Trigonal In3Ga9TeSe2S9 from first principles

In3Ga9TeSe2S9 was derived from InGa3SeS3 (P3m1; itself made from GaS by substitution) by replacing 33.3% of the Se by Te in an ordered pattern.

PBE+D3(BJ): plane-wave DFT, gave the structure
r2SCANh+D4: hybrid DFT, at the PBE+D3(BJ) geometry
MACE-MPA-0+D3(BJ): machine-learned potential, relaxed for itself

Computing times, on virtual CPUs of a shared Intel Xeon (Granite Rapids) server
Method | k-points | One run
PBE+D3(BJ) | 4×4×1 | 2.6 min on 1 CPU
r2SCAN+rVV10 | 4×4×1 | 47 s on 2 CPUs
r2SCANh+D4 | 2×2×1 | 5.8 min on 2 CPUs
MACE-MPA-0+D3(BJ) | n/a | 1 s on 1 CPU
One run is the wall time to compute the 24-atom cell from scratch, at fixed geometry with those k-points, plus any analysis of its bands, orbitals and charges, which differs between methods.

Spin-orbit coupling is left out of the properties listed below, though the crystal holds Te. The formation energy's elemental references include the S8 molecule.

Trigonal, P31m (No. 157), with a = 6.459 Å, c = 15.967 Å
S 3c (0, 0.6670, 0.6066), 3c (0, 0.6660, 0.8880), 1a (0, 0, 0.4125), 2b (1/3, 2/3, 0.4159)
Ga 1a (0, 0, 0.6701), 2b (1/3, 2/3, 0.6699), 3c (0, 0.6557, 0.1711), 1a (0, 0, 0.8237), 2b (1/3, 2/3, 0.8235)
Te 1a (0, 0, 0.0839)
Se 2b (1/3, 2/3, 0.0947)
In 3c (0, 0.6634, 0.3349)

Method | Band gap (eV) | Formation energy (eV/atom) | Volume per atom (Å³) | Bulk modulus (GPa)
PBE+D3(BJ) | 1.02 | −0.605 | 24.04 | n/a
r2SCANh+D4 | 2.02 | n/a | n/a | n/a
MACE-MPA-0+D3(BJ) | n/a | −0.617 | 24.46 | 33

In PBE+D3(BJ) the gap is direct in this ordered cell; the valence edge is mainly S p.

At 0 K, MACE-MPA-0+D3(BJ) finds no imaginary vibration at the zone centre.